Hexagonal W3Pd3SiGe2 from first principles

W3Pd3SiGe2 was built from WPdGe (P-62m; itself made from TiPdGe by substitution) by replacing 33.3% of the Ge by Si in an ordered pattern.

The geometry is from PBEsol (GPAW, 500 eV cutoff) under symmetry constraints. Single-point runs followed with r2SCAN (VASP). Values from the machine-learned potential PET-OMat-S follow a separate relaxation.

Computing times, on virtual CPUs of a shared server
Method | k-points | One run
PBEsol (GPAW) | 6×6×8 | 1.9 min on 4 CPUs
r2SCAN (VASP) | 6×6×8 | not given
PET-OMat-S | n/a | under 1 s on 1 CPU
One run is the wall time to compute the 9-atom cell from scratch, at fixed geometry with those k-points, plus any analysis of its bands, orbitals and charges, which differs between methods.

A machine-learned potential finds that this structure, once disturbed, distorts and gains at least 29 meV per atom. The density of states is a broadened average over interpolated bands, and can be 20% or more from the value at the Fermi level itself.

data_W3Pd3SiGe2
_symmetry_space_group_name_H-M 'P-6'
_symmetry_Int_Tables_number 174
_cell_length_a 6.231
_cell_length_b 6.231
_cell_length_c 3.953
_cell_angle_alpha 90
_cell_angle_beta 90
_cell_angle_gamma 120
loop_
_atom_site_label
_atom_site_fract_x
_atom_site_fract_y
_atom_site_fract_z
Si1 0.6667 0.3333 0.5
Ge1 0 0 0
Ge2 0.3333 0.6667 0.5
Pd1 0.257 0.0007 0.5
W1 0.5943 0.0298 0

At 0 K, PET-OMat-S finds it unstable, with imaginary vibration in a supercell of 72 atoms (down to 28i cm⁻¹).

Property | Method and value
Formation energy (eV/atom) | PBEsol gives −0.059, PET-OMat-S gives 0.024
Volume per atom (Å³) | PBEsol gives 14.77, PET-OMat-S gives 15.20
Bulk modulus (GPa) | PET-OMat-S gives 192
Density of states within 0.4 eV of E_F (states/eV per atom) | PBEsol gives 0.61, r2SCAN gives 0.56

It has no band gap in PBEsol, and the states at the Fermi level are mainly W d and Pd d.